Relaxed structures: InAlO2

In InAlO2, every Al atom was replaced by Sc or Ga. Each began in the structure of InAlO2, and the atoms and the lattice relaxed within its symmetry.

InGaO2 (P63/mmc), relaxed in PBEsol (Quantum ESPRESSO):
{"group": "P6_3/mmc", "cell": {"a": 2.994, "c": 13.07}, "sites": [["Ga", "2a", 0, 0, 0], ["In", "2c", "1/3", "2/3", 0.25], ["O", "4f", "1/3", "2/3", 0.0773]]}

InGaO2 (P63/mmc), held on the lattice of InAlO2, relaxed in PBEsol (Quantum ESPRESSO):
{"group": "P6_3/mmc", "cell": {"a": 2.898, "c": 12.871}, "sites": [["Ga", "2a", 0, 0, 0], ["In", "2c", "1/3", "2/3", 0.25], ["O", "4f", "1/3", "2/3", 0.0793]]}
